Relaxed structures: KSbS2

In KSbS2, a fraction x of the K atoms was replaced by Ag. Every composition used one cell of 8 atoms with 2 of these sites, and the atoms and the lattice relaxed.

KSbS2 (C2/c), relaxed in PBEsol (our DFT code):
{"group": "C2/c", "cell": {"a": 8.727, "b": 9.0, "c": 6.859, "beta": 121.71}, "sites": [["K", "4e", 0, 0.1418, 0.75], ["S", "8f", 0.2057, 0.4229, 0.7205], ["Sb", "4e", 0, 0.4071, 0.25]]}

KAgSb2S4 (C2), relaxed in PBE (VASP):
{"group": "C2", "cell": {"a": 8.28, "b": 9.772, "c": 6.884, "beta": 122.18}, "sites": [["Ag", "2b", 0, 0.0351, 0.5], ["K", "2a", 0, 0.855, 0], ["S", "4c", 0.2141, 0.4442, 0.4753], ["S", "4c", 0.2207, 0.5901, 0.9795], ["Sb", "2a", 0, 0.4306, 0], ["Sb", "2b", 0, 0.6105, 0.5]]}

AgSbS2 (C2/c), unstable to distortion according to a learned potential, relaxed in PBEsol (our DFT code):
{"group": "C2/c", "cell": {"a": 7.745, "b": 7.787, "c": 6.674, "beta": 124.64}, "sites": [["Ag", "4e", 0, 0.1149, 0.75], ["S", "8f", 0.2359, 0.3964, 0.7516], ["Sb", "4e", 0, 0.3804, 0.25]]}
